Relaxed structures: Zn2SnSiO6

Biaxial strain was applied to Zn2SnSiO6 in the (11-20) plane. Positive strain is tensile. The atoms and the rest of the lattice relaxed, so that the only stress is the imposed one.

Zn2SnSiO6 (R3), relaxed in r2SCAN+rVV10:
{"group": "R3", "cell": {"a": 5.052, "c": 13.199}, "sites": [["O", "9b", 0.0159, 0.3868, 0.9589], ["O", "9b", 0.0619, 0.6899, 0.8021], ["Si", "3a", 0, 0, 0.2206], ["Sn", "3a", 0, 0, 0.724], ["Zn", "3a", 0, 0, 0.5008], ["Zn", "3a", 0, 0, 0.996]]}

Zn2SnSiO6 (R3), +1.2% biaxial strain in the (11-20) plane, relaxed in r2SCAN:
10
Lattice="3.8695 -2.6698 2.4949 0.3346 -5.3483 -0.012 3.8773 -2.6807 -2.5184" pbc="T T T"
O 2.85 -4.164 -1.623
O 3.032 -6.641 -1.102
O 5.692 -4.625 -0.82
Si 6.299 -8.347 -0.027
Zn 4.021 -5.311 -0.032
Sn 2.226 -2.957 -0.012
Zn 0.035 -0.034 0.008
O 4.265 -3.081 0.594
O 1.981 -4.796 0.998
O 4.154 -5.791 1.864

Zn2SnSiO6 (R3), +1.2% biaxial strain in the (11-20) plane, relaxed in PBEsol:
10
Lattice="3.8735 -2.6716 2.4982 0.3335 -5.354 -0.0121 3.8814 -2.6825 -2.5219" pbc="T T T"
O 2.862 -4.166 -1.627
O 3.046 -6.643 -1.103
O 5.698 -4.635 -0.81
Si 6.304 -8.353 -0.027
Zn 4.019 -5.307 -0.032
Sn 2.225 -2.956 -0.013
Zn 0.03 -0.028 0.008
O 4.27 -3.088 0.602
O 1.978 -4.807 0.993
O 4.153 -5.803 1.858

Zn2SnSiO6 (R3), +1.2% biaxial strain in the (11-20) plane, relaxed in r2SCAN+rVV10:
10
Lattice="3.8574 -2.6579 2.4905 0.3283 -5.332 -0.012 3.8653 -2.6687 -2.5142" pbc="T T T"
O 2.838 -4.147 -1.621
O 3.018 -6.617 -1.099
O 5.673 -4.605 -0.818
Si 6.274 -8.314 -0.027
Zn 4.011 -5.298 -0.033
Sn 2.218 -2.946 -0.012
Zn 0.035 -0.035 0.008
O 4.251 -3.065 0.593
O 1.969 -4.778 0.996
O 4.137 -5.769 1.861

Zn2SnSiO6 (R3), +2.4% biaxial strain in the (11-20) plane, relaxed in r2SCAN:
10
Lattice="3.912 -2.6965 2.4614 0.3386 -5.4117 -0.0233 3.9266 -2.7174 -2.5064" pbc="T T T"
O 2.895 -4.224 -1.614
O 3.068 -6.722 -1.104
O 5.757 -4.677 -0.834
Si 6.372 -8.454 -0.052
Zn 4.061 -5.352 -0.062
Zn 0.38 -5.439 -0.007
Sn 2.248 -2.996 -0.024
O 4.318 -3.123 0.577
O 2.004 -4.85 0.978
O 4.2 -5.863 1.828

Zn2SnSiO6 (R3), +2.4% biaxial strain in the (11-20) plane, relaxed in PBEsol:
10
Lattice="3.9159 -2.6981 2.4637 0.3374 -5.4175 -0.0238 3.931 -2.7194 -2.5099" pbc="T T T"
O 2.907 -4.226 -1.619
O 3.083 -6.724 -1.106
O 5.765 -4.689 -0.824
Si 6.377 -8.46 -0.053
Zn 4.06 -5.347 -0.062
Zn 0.372 -5.437 -0.01
Sn 2.246 -2.995 -0.025
O 4.324 -3.131 0.583
O 2 -4.862 0.972
O 4.199 -5.875 1.821

Zn2SnSiO6 (R3), +2.4% biaxial strain in the (11-20) plane, relaxed in r2SCAN+rVV10:
10
Lattice="3.8997 -2.6844 2.4564 0.3322 -5.3952 -0.0235 3.9146 -2.7054 -2.5021" pbc="T T T"
O 2.883 -4.207 -1.613
O 3.054 -6.698 -1.101
O 5.739 -4.658 -0.832
Si 6.347 -8.42 -0.053
Zn 4.051 -5.338 -0.062
Sn 2.239 -2.985 -0.024
Zn 0.041 -0.028 0.016
O 4.303 -3.108 0.575
O 1.992 -4.833 0.975
O 4.184 -5.841 1.824

Zn2SnSiO6 (R3), +3.6% biaxial strain in the (11-20) plane, relaxed in r2SCAN:
10
Lattice="3.9548 -2.7232 2.4288 0.3426 -5.4751 -0.0344 3.9757 -2.7542 -2.4942" pbc="T T T"
O 2.939 -4.283 -1.605
O 3.103 -6.802 -1.106
O 5.822 -4.73 -0.848
Si 6.444 -8.562 -0.076
Zn 4.102 -5.393 -0.089
Zn 0.392 -5.495 -0.012
Sn 2.268 -3.034 -0.036
O 4.372 -3.166 0.561
O 2.027 -4.907 0.958
O 4.248 -5.935 1.792

Zn2SnSiO6 (R3), +3.6% biaxial strain in the (11-20) plane, relaxed in PBEsol:
10
Lattice="3.9589 -2.7252 2.4314 0.3414 -5.481 -0.034 3.98 -2.7559 -2.4967" pbc="T T T"
O 2.951 -4.285 -1.61
O 3.119 -6.804 -1.105
O 5.83 -4.743 -0.836
Si 6.449 -8.568 -0.075
Zn 4.102 -5.387 -0.087
Zn 0.383 -5.491 -0.014
Sn 2.266 -3.034 -0.037
O 4.378 -3.175 0.567
O 2.023 -4.918 0.953
O 4.246 -5.948 1.786

Zn2SnSiO6 (R3), +3.6% biaxial strain in the (11-20) plane, relaxed in r2SCAN+rVV10:
10
Lattice="3.9423 -2.711 2.4236 0.3361 -5.4585 -0.0344 3.9636 -2.7419 -2.4896" pbc="T T T"
O 2.927 -4.266 -1.604
O 3.09 -6.779 -1.103
O 5.804 -4.711 -0.846
Si 6.418 -8.527 -0.076
Zn 4.092 -5.379 -0.089
Zn 0.383 -5.477 -0.011
Sn 2.26 -3.023 -0.036
O 4.357 -3.15 0.559
O 2.015 -4.888 0.955
O 4.231 -5.913 1.789

Zn2SnSiO6 (R3), +3.6% biaxial strain in the (11-20) plane, other dimensions held, relaxed in r2SCAN:
10
Lattice="3.9652 -2.7387 2.5301 0.3426 -5.4751 0 3.9652 -2.7387 -2.5301" pbc="T T T"
O 2.926 -4.269 -1.612
O 3.101 -6.8 -1.099
O 5.818 -4.729 -0.816
Si 6.447 -8.553 -0.001
Zn 0.389 -5.505 0.016
Zn 4.097 -5.411 -0.021
Sn 2.271 -3.025 -0.007
O 4.373 -3.161 0.616
O 2.038 -4.917 1.026
O 4.255 -5.936 1.896

Zn2SnSiO6 (R3), +3.6% biaxial strain in the (11-20) plane, other dimensions held, relaxed in PBEsol:
10
Lattice="3.9694 -2.7405 2.5338 0.3414 -5.481 0 3.9694 -2.7405 -2.5338" pbc="T T T"
O 2.939 -4.271 -1.617
O 3.118 -6.803 -1.101
O 5.825 -4.742 -0.804
Si 6.452 -8.56 -0.001
Zn 0.379 -5.499 0.015
Zn 4.093 -5.404 -0.02
Sn 2.27 -3.024 -0.008
O 4.38 -3.17 0.625
O 2.036 -4.93 1.02
O 4.254 -5.949 1.89

Zn2SnSiO6 (R3), +3.6% biaxial strain in the (11-20) plane, other dimensions held, relaxed in r2SCAN+rVV10:
10
Lattice="3.9529 -2.7264 2.526 0.3361 -5.4584 0 3.9529 -2.7264 -2.526" pbc="T T T"
O 2.914 -4.251 -1.611
O 3.088 -6.776 -1.096
O 5.8 -4.709 -0.814
Si 6.421 -8.519 0
Zn 0.381 -5.487 0.016
Zn 4.087 -5.398 -0.021
Sn 2.264 -3.014 -0.006
O 4.358 -3.145 0.615
O 2.026 -4.898 1.023
O 4.239 -5.914 1.893
